Relaxed structures: NiAs

In NiAs, one As atom in 18 (site 2 of 2) was replaced by Si, Zn or Sb. All runs used one cell of 36 atoms, in which the atoms and the lattice relaxed.

NiAs (Cm), relaxed in PBEsol:
{"group": "Cm", "cell": {"a": 6.186, "b": 10.818, "c": 4.965, "beta": 90.02}, "sites": [["As", "2a", 0.1678, 0.5, 0.7835], ["As", "2a", 0.3319, 0, 0.28], ["As", "4b", 0.1655, 0.1667, 0.7326], ["As", "4b", 0.3347, 0.3333, 0.2345], ["Ni", "2a", 0.024, 0, 0.0002], ["Ni", "2a", 0.475, 0.5, 0.5005], ["Ni", "4b", 0.0155, 0.3363, 0.5005], ["Ni", "4b", 0.485, 0.1652, 0.0003]]}

Si substituting for As (site 2 of 2) in NiAs (Cm), 1 in 18, relaxed in PBEsol:
36
Lattice="-0.0306 -6.2041 -4.9844 -5.3212 3.072 -4.9802 5.3586 3.129 -4.9849" pbc="T T T"
Ni -0.186 0.107 -12.437
As 1.754 -1.011 -11.369
As -1.798 -1.027 -11.06
As -0.009 2.069 -11.061
Ni 1.658 -3.013 -10.007
Ni 3.44 0.073 -10.007
Ni 0.161 -0.095 -9.94
As 3.558 -2.053 -8.943
As -1.763 1.018 -8.891
As -0.052 -2.11 -8.591
As 1.801 1.101 -8.594
As -3.54 -2.152 -8.537
As 0.092 4.141 -8.536
Ni 2.187 3.208 -7.551
Ni -1.684 -3.496 -7.55
Ni 1.909 -3.127 -7.498
Ni -3.455 -0.078 -7.499
Ni 3.661 -0.089 -7.496
Ni -0.163 0.095 -7.466
Ni -1.663 3.028 -7.498
As 1.757 -1.013 -6.498
As -3.571 2.061 -6.468
As -0.003 -4.154 -6.076
As -1.795 -0.987 -6.068
As -0.042 2.049 -6.069
As 3.598 2.081 -6.079
Ni 1.661 -2.899 -5.007
Ni 0.205 -0.119 -4.975
Ni 3.348 0.014 -5.005
Ni -3.654 0.144 -5.008
Ni -5.124 2.957 -4.971
Ni -1.95 3.092 -5.008
Si -1.697 0.98 -4.113
As -0.028 -2.047 -3.608
As 1.761 1.048 -3.613
Ni -0.256 0.151 -2.52

Zn substituting for As (site 2 of 2) in NiAs (Cm), 1 in 18, relaxed in PBEsol:
36
Lattice="-0.0005 -6.1914 -4.9798 -5.3648 3.0958 -4.9805 5.364 3.0959 -4.9795" pbc="T T T"
Ni -0.028 0.095 -12.485
As 1.793 -1.064 -11.341
As -1.798 -1.035 -11.254
As 0.004 2.056 -11.244
Ni 1.65 -2.946 -9.955
Ni 0.038 -0.177 -9.982
Ni -1.663 3.218 -9.981
Ni -0.057 5.988 -9.955
Ni -1.696 -2.968 -9.935
Ni 1.633 3.121 -9.937
As 3.577 -2.061 -8.874
As -1.789 1.029 -8.917
As 1.793 0.995 -8.852
As -3.613 -2.049 -8.847
As -0.024 -2.038 -8.484
As -0.008 4.096 -8.486
Ni 1.879 -3.117 -7.503
Ni 3.509 -0.069 -7.504
Ni -3.421 -0.014 -7.469
Ni -0.065 0.151 -7.467
Ni -1.862 2.954 -7.467
Ni -1.919 -2.942 -7.426
Ni 1.713 2.899 -7.427
As -0.032 -4.118 -6.354
As 3.595 2.087 -6.356
As 1.791 -1.022 -6.27
As -1.812 -0.954 -6.069
As -3.499 2.049 -6.071
As -0.051 2.004 -6.049
Ni -1.585 -3.04 -4.974
Ni 1.614 -3.041 -5.001
Ni 0.06 -0.15 -4.953
As 1.818 1.053 -3.858
Zn -1.791 1.032 -3.695
As 0.031 -2.055 -3.5
Ni 0.191 0.038 -2.444

Sb substituting for As (site 2 of 2) in NiAs (Cm), 1 in 18, relaxed in PBEsol:
36
Lattice="0.0023 -6.2334 -4.9844 -5.4102 3.1181 -4.9837 5.4059 3.113 -4.9823" pbc="T T T"
Ni 0.1 0.08 -12.477
As -1.811 -0.999 -11.278
As 1.804 -1.043 -11.206
As -0.035 2.047 -11.237
Ni -1.664 -2.975 -9.974
Ni 1.734 -3.009 -9.966
Ni -0.071 -0.146 -9.968
Ni -1.669 3.131 -9.966
Ni 1.631 3.176 -9.977
Ni -0.051 6.088 -9.964
As -3.631 -2.057 -8.979
As 1.793 1.004 -8.972
As 3.61 -2.079 -8.726
As -1.805 1.032 -8.711
As -0.013 -2.047 -8.491
As -0.018 4.129 -8.497
Ni 1.807 -3.234 -7.491
Ni -2.002 -2.956 -7.463
Ni -3.555 -0.171 -7.483
Ni 3.497 0.045 -7.493
Ni 0.105 0.144 -7.479
Ni 1.752 2.86 -7.462
Ni -1.945 3.121 -7.476
As 1.841 -1.048 -6.28
As -0.002 -4.161 -6.207
As -1.788 -0.99 -6.188
As -3.577 2.047 -6.201
As -0.037 2.064 -6.154
As 3.6 2.081 -6.223
Ni -1.669 -3.092 -4.986
Ni 1.726 -2.989 -4.985
Ni 0.044 -0.186 -4.987
As 1.833 1.045 -3.965
Sb -1.809 1.044 -3.688
As 0.031 -2.086 -3.512
Ni 0.21 0.088 -2.473
